Relaxed structures: Fe2Ni9As

In Fe2Ni9As, every Fe atom was replaced by Co, Ru or Os. Each began in the structure of Fe2Ni9As, and the atoms and the lattice relaxed within its symmetry.

Co2Ni9As (P4/mmm), spin-polarized, relaxed in r2SCAN (VASP):
{"group": "P4/mmm", "cell": {"a": 3.494, "c": 10.665}, "sites": [["As", "1a", 0, 0, 0], ["Co", "2g", 0, 0, 0.335], ["Ni", "1c", 0.5, 0.5, 0], ["Ni", "2e", 0, 0.5, 0.5], ["Ni", "2h", 0.5, 0.5, 0.3355], ["Ni", "4i", 0, 0.5, 0.1711]]}

Ru2Ni9As (P4/mmm), relaxed in r2SCAN (VASP):
{"group": "P4/mmm", "cell": {"a": 3.552, "c": 10.713}, "sites": [["As", "1a", 0, 0, 0], ["Ni", "1c", 0.5, 0.5, 0], ["Ni", "2e", 0, 0.5, 0.5], ["Ni", "2h", 0.5, 0.5, 0.3324], ["Ni", "4i", 0, 0.5, 0.1661], ["Ru", "2g", 0, 0, 0.3337]]}

Os2Ni9As (P4/mmm), relaxed in r2SCAN (VASP):
{"group": "P4/mmm", "cell": {"a": 3.554, "c": 10.791}, "sites": [["As", "1a", 0, 0, 0], ["Ni", "1c", 0.5, 0.5, 0], ["Ni", "2e", 0, 0.5, 0.5], ["Ni", "2h", 0.5, 0.5, 0.3336], ["Ni", "4i", 0, 0.5, 0.1674], ["Os", "2g", 0, 0, 0.332]]}
